Relaxed structures: RbBr

A uniaxial stress strained RbBr along [110]. Positive strain is tensile. The atoms and the rest of the lattice relaxed, so that the only stress is the imposed one.

RbBr (Pm-3m), +0.75% uniaxial strain along [110], relaxed in PBEsol (GPAW):
{"group": "Cmmm", "cell": {"a": 5.739, "b": 5.802, "c": 4.07}, "sites": [["Br", "2c", 0, 0.5, 0.5], ["Rb", "2a", 0, 0, 0]]}

RbBr (Pm-3m), +1.5% uniaxial strain along [110], relaxed in PBEsol (GPAW):
{"group": "Cmmm", "cell": {"a": 5.719, "b": 5.846, "c": 4.068}, "sites": [["Br", "2c", 0, 0.5, 0.5], ["Rb", "2a", 0, 0, 0]]}

RbBr (Pm-3m), +2.25% uniaxial strain along [110], relaxed in PBEsol (GPAW):
{"group": "Cmmm", "cell": {"a": 5.699, "b": 5.889, "c": 4.067}, "sites": [["Br", "2c", 0, 0.5, 0.5], ["Rb", "2a", 0, 0, 0]]}

RbBr (Pm-3m), +2.25% uniaxial strain along [110], other dimensions held, relaxed in PBEsol (GPAW):
{"group": "Cmmm", "cell": {"a": 5.759, "b": 5.889, "c": 4.072}, "sites": [["Br", "2c", 0, 0.5, 0.5], ["Rb", "2a", 0, 0, 0]]}
